Relaxed structures: Ir

Shear strain was applied to pure Ir between [110] and [001]. The strain is the decrease of the right angle between them, in hundredths of a radian. Only the atoms relaxed in the strained cells.

Ir (Fm-3m), relaxed in PBEsol+SOC (VASP):
{"group": "Fm-3m", "cell": {"a": 3.837}, "sites": [["Ir", "4a", 0, 0, 0]]}

Ir (Fm-3m), relaxed in r2SCAN-L (VASP):
{"group": "Fm-3m", "cell": {"a": 3.875}, "sites": [["Ir", "4a", 0, 0, 0]]}

Ir (Fm-3m), relaxed in SCAN (VASP):
{"group": "Fm-3m", "cell": {"a": 3.787}, "sites": [["Ir", "4a", 0, 0, 0]]}

Ir (Fm-3m), +1.5% shear strain between [110] and [001], relaxed in r2SCAN (VASP):
{"group": "C2/m", "cell": {"a": 4.685, "b": 2.724, "c": 2.724, "beta": 124.69}, "sites": [["Ir", "2a", 0, 0, 0]]}

Ir (Fm-3m), +1.5% shear strain between [110] and [001], relaxed in PBEsol (GPAW):
{"group": "C2/m", "cell": {"a": 4.656, "b": 2.707, "c": 2.707, "beta": 124.69}, "sites": [["Ir", "2a", 0, 0, 0]]}

Ir (Fm-3m), +1.5% shear strain between [110] and [001], relaxed in PBEsol+SOC (VASP):
{"group": "C2/m", "cell": {"a": 4.666, "b": 2.713, "c": 2.713, "beta": 124.69}, "sites": [["Ir", "2a", 0, 0, 0]]}

Ir (Fm-3m), +1.5% shear strain between [110] and [001], relaxed in r2SCAN-L (VASP):
{"group": "C2/m", "cell": {"a": 4.712, "b": 2.74, "c": 2.74, "beta": 124.69}, "sites": [["Ir", "2a", 0, 0, 0]]}

Ir (Fm-3m), +1.5% shear strain between [110] and [001], relaxed in SCAN (VASP):
{"group": "C2/m", "cell": {"a": 4.606, "b": 2.678, "c": 2.678, "beta": 124.69}, "sites": [["Ir", "2a", 0, 0, 0]]}

Ir (Fm-3m), +1.5% shear strain between [110] and [001], relaxed in optB88-vdW (SIESTA):
{"group": "C2/m", "cell": {"a": 4.722, "b": 2.746, "c": 2.746, "beta": 124.69}, "sites": [["Ir", "2a", 0, 0, 0]]}

Ir (Fm-3m), +3% shear strain between [110] and [001], relaxed in r2SCAN (VASP):
{"group": "C2/m", "cell": {"a": 4.651, "b": 2.724, "c": 2.724, "beta": 124.11}, "sites": [["Ir", "2a", 0, 0, 0]]}

Ir (Fm-3m), +3% shear strain between [110] and [001], relaxed in r2SCAN-L (VASP):
{"group": "C2/m", "cell": {"a": 4.679, "b": 2.74, "c": 2.74, "beta": 124.11}, "sites": [["Ir", "2a", 0, 0, 0]]}

Ir (Fm-3m), +3% shear strain between [110] and [001], relaxed in optB88-vdW (SIESTA):
{"group": "C2/m", "cell": {"a": 4.689, "b": 2.746, "c": 2.746, "beta": 124.11}, "sites": [["Ir", "2a", 0, 0, 0]]}

Ir (Fm-3m), +4.5% shear strain between [110] and [001], relaxed in r2SCAN (VASP):
{"group": "C2/m", "cell": {"a": 4.618, "b": 2.724, "c": 2.725, "beta": 123.54}, "sites": [["Ir", "2a", 0, 0, 0]]}

Ir (Fm-3m), +4.5% shear strain between [110] and [001], relaxed in PBEsol (GPAW):
{"group": "C2/m", "cell": {"a": 4.589, "b": 2.707, "c": 2.708, "beta": 123.54}, "sites": [["Ir", "2a", 0, 0, 0]]}

Ir (Fm-3m), +4.5% shear strain between [110] and [001], relaxed in PBEsol+SOC (VASP):
{"group": "C2/m", "cell": {"a": 4.599, "b": 2.713, "c": 2.714, "beta": 123.54}, "sites": [["Ir", "2a", 0, 0, 0]]}

Ir (Fm-3m), +4.5% shear strain between [110] and [001], relaxed in r2SCAN-L (VASP):
{"group": "C2/m", "cell": {"a": 4.645, "b": 2.74, "c": 2.741, "beta": 123.54}, "sites": [["Ir", "2a", 0, 0, 0]]}

Ir (Fm-3m), +4.5% shear strain between [110] and [001], relaxed in SCAN (VASP):
{"group": "C2/m", "cell": {"a": 4.54, "b": 2.678, "c": 2.679, "beta": 123.54}, "sites": [["Ir", "2a", 0, 0, 0]]}

Ir (Fm-3m), +4.5% shear strain between [110] and [001], relaxed in optB88-vdW (SIESTA):
{"group": "C2/m", "cell": {"a": 4.655, "b": 2.746, "c": 2.747, "beta": 123.54}, "sites": [["Ir", "2a", 0, 0, 0]]}
